Computed properties of AuZn2Ge2 (Ccc2)

AuZn2Ge2 was derived from AuZn2Sn2 (Ccc2; itself made from PtSn4 by substitution) by replacing Sn by Ge.

The geometry is from PBE (GPAW, 550 eV cutoff) under symmetry constraints.

Computing times, on virtual CPUs of a shared server
Method | k-points | One run
PBE (GPAW) | 6×6×6 | 3 min on 4 CPUs
r2SCAN+D3(BJ) (VASP) | 6×6×6 | not given
One run is the wall time to compute the 10-atom cell from scratch, at fixed geometry with those k-points, plus any analysis of its bands, orbitals and charges, which differs between methods.

The cell's proportions changed by 30% as it relaxed. The density of states is a broadened average over interpolated bands, and can be 20% or more from the value at the Fermi level itself.

The crystal is orthorhombic (Ccc2). Its primitive cell in POSCAR format:
AuZn2Ge2
1.0
-5.6784 2.5067 0
5.6784 2.5067 0
0 0 -6.5475
Zn Ge Au
4 4 2
Direct
0.0127 0.2288 0.1735
0.9873 0.7712 0.1735
0.2288 0.0127 0.6735
0.7712 0.9873 0.6735
0.5107 0.726 0.3254
0.4893 0.274 0.3254
0.274 0.4893 0.8254
0.726 0.5107 0.8254
0.5 0 0.0021
0 0.5 0.5021

Formation energy (eV/atom): PBE gives 0.074
Volume per atom (Å³): PBE gives 18.64
Density of states at E_F (states/eV per atom): PBE gives 0.35

It has no band gap in PBE. Local-orbital PBEsol in the program SIESTA has no result, as it relaxes the parent to another structure. The machine-learned potential PET-MAD-S 1.6 has no result, as it relaxes the parent to another structure.

In PBE it is unstable against its elements.